Relaxed structures: Ta2MoSe2Te4

In Ta2MoSe2Te4, every Ta atom was replaced by Ti, Sn, Hf or W. Each began in the structure of Ta2MoSe2Te4, and the atoms and the lattice relaxed within its symmetry.

Ti2MoSe2Te4 (P3m1), relaxed in rev-vdW-DF2 (VASP):
{"group": "P3m1", "cell": {"a": 3.527, "c": 21.11}, "sites": [["Mo", "1a", 0, 0, 0.6491], ["Se", "1b", "1/3", "2/3", 0.5729], ["Se", "1b", "1/3", "2/3", 0.725], ["Te", "1a", 0, 0, 0.2432], ["Te", "1a", 0, 0, 0.4194], ["Te", "1b", "1/3", "2/3", 0.0822], ["Te", "1b", "1/3", "2/3", 0.9059], ["Ti", "1a", 0, 0, 0.9941], ["Ti", "1b", "1/3", "2/3", 0.3314]]}

Sn2MoSe2Te4 (P3m1), unstable to distortion according to a learned potential, relaxed in rev-vdW-DF2 (VASP):
{"group": "P3m1", "cell": {"a": 3.341, "c": 24.874}, "sites": [["Mo", "1a", 0, 0, 0.6532], ["Se", "1b", "1/3", "2/3", 0.5862], ["Se", "1b", "1/3", "2/3", 0.7201], ["Sn", "1a", 0, 0, 0.9819], ["Sn", "1b", "1/3", "2/3", 0.3395], ["Te", "1a", 0, 0, 0.2282], ["Te", "1a", 0, 0, 0.4513], ["Te", "1b", "1/3", "2/3", 0.093], ["Te", "1b", "1/3", "2/3", 0.8699]]}

Hf2MoSe2Te4 (P3m1), relaxed in rev-vdW-DF2 (VASP):
{"group": "P3m1", "cell": {"a": 3.636, "c": 21.261}, "sites": [["Hf", "1a", 0, 0, 0.9918], ["Hf", "1b", "1/3", "2/3", 0.3331], ["Mo", "1a", 0, 0, 0.6495], ["Se", "1b", "1/3", "2/3", 0.5753], ["Se", "1b", "1/3", "2/3", 0.7235], ["Te", "1a", 0, 0, 0.2417], ["Te", "1a", 0, 0, 0.4246], ["Te", "1b", "1/3", "2/3", 0.0834], ["Te", "1b", "1/3", "2/3", 0.9003]]}

W2MoSe2Te4 (P3m1), relaxed in r2SCAN+rVV10 (VASP):
{"group": "P3m1", "cell": {"a": 3.462, "c": 21.456}, "sites": [["Mo", "1a", 0, 0, 0.6478], ["Se", "1b", "1/3", "2/3", 0.5726], ["Se", "1b", "1/3", "2/3", 0.7229], ["Te", "1a", 0, 0, 0.2457], ["Te", "1a", 0, 0, 0.4166], ["Te", "1b", "1/3", "2/3", 0.081], ["Te", "1b", "1/3", "2/3", 0.91], ["W", "1a", 0, 0, 0.9954], ["W", "1b", "1/3", "2/3", 0.3312]]}

W2MoSe2Te4 (P3m1), relaxed in rev-vdW-DF2 (VASP):
{"group": "P3m1", "cell": {"a": 3.455, "c": 21.284}, "sites": [["Mo", "1a", 0, 0, 0.6474], ["Se", "1b", "1/3", "2/3", 0.5709], ["Se", "1b", "1/3", "2/3", 0.7238], ["Te", "1a", 0, 0, 0.2439], ["Te", "1a", 0, 0, 0.4182], ["Te", "1b", "1/3", "2/3", 0.0832], ["Te", "1b", "1/3", "2/3", 0.9089], ["W", "1a", 0, 0, 0.996], ["W", "1b", "1/3", "2/3", 0.331]]}

Ti2MoSe2Te4 (P3m1), held on the lattice of Ta2MoSe2Te4, relaxed in r2SCAN+rVV10 (VASP):
{"group": "P3m1", "cell": {"a": 3.557, "c": 21.237}, "sites": [["Mo", "1a", 0, 0, 0.6491], ["Se", "1b", "1/3", "2/3", 0.5744], ["Se", "1b", "1/3", "2/3", 0.7237], ["Te", "1a", 0, 0, 0.2457], ["Te", "1a", 0, 0, 0.4177], ["Te", "1b", "1/3", "2/3", 0.0796], ["Te", "1b", "1/3", "2/3", 0.9076], ["Ti", "1a", 0, 0, 0.9936], ["Ti", "1b", "1/3", "2/3", 0.3317]]}

Ti2MoSe2Te4 (P3m1), held on the lattice of Ta2MoSe2Te4, relaxed in rev-vdW-DF2 (VASP):
{"group": "P3m1", "cell": {"a": 3.533, "c": 21.129}, "sites": [["Mo", "1a", 0, 0, 0.6491], ["Se", "1b", "1/3", "2/3", 0.573], ["Se", "1b", "1/3", "2/3", 0.7249], ["Te", "1a", 0, 0, 0.2434], ["Te", "1a", 0, 0, 0.4192], ["Te", "1b", "1/3", "2/3", 0.0821], ["Te", "1b", "1/3", "2/3", 0.9061], ["Ti", "1a", 0, 0, 0.9941], ["Ti", "1b", "1/3", "2/3", 0.3313]]}
